Cubic La3CoBr3 from first principles

This crystal was built from La3GaBr3 (Pm-3m) by replacing Ga by Co.

Method
PBE: plane-wave DFT (VASP), gave the structure
PET-OMat-S: machine-learned potential, relaxed for itself

Computing times, on virtual CPUs of a shared server
Method | k-points | Work | Runs | Total CPU time
PBE (VASP) | 6×6×6 | 5 cells of 7 atoms, relaxed | 24 | 2.3 h
PET-OMat-S | n/a | 5 cells of 7 atoms, relaxed, some with phonons and elastic constants | 50 | 0.3 min
This crystal was computed as one of a series. A total includes any relaxation, mostly from another method's geometry, and further runs for band edges, spin states, other properties or references, whose cells and meshes can differ.

A machine-learned potential finds that this structure, once disturbed, distorts and gains at least 21 meV per atom. The density of states is a broadened average over interpolated bands, and can be 20% or more from the value at the Fermi level itself. The properties listed below are for a state with no moment on Co. The formation energy's elemental references include the Br2 molecule.

Structure
data_La3CoBr3
_symmetry_space_group_name_H-M 'Pm-3m'
_symmetry_Int_Tables_number 221
_cell_length_a 6.039
_cell_length_b 6.039
_cell_length_c 6.039
_cell_angle_alpha 90
_cell_angle_beta 90
_cell_angle_gamma 90
loop_
_atom_site_label
_atom_site_fract_x
_atom_site_fract_y
_atom_site_fract_z
Co1 0.5 0.5 0.5
Br1 0 0 0.5
La1 0 0.5 0.5

Properties
Property | Method and value
Formation energy (eV/atom) | PBE gives −1.199, PET-OMat-S gives −1.249
Volume per atom (Å³) | PBE gives 31.47, PET-OMat-S gives 31.26
Bulk modulus (GPa) | PET-OMat-S gives 45
Density of states at E_F (states/eV per atom) | PBE gives 1.12

It has no band gap in PBE.

Stability
At 0 K, PET-OMat-S finds it unstable, with imaginary vibration at the zone centre (down to 48i cm⁻¹).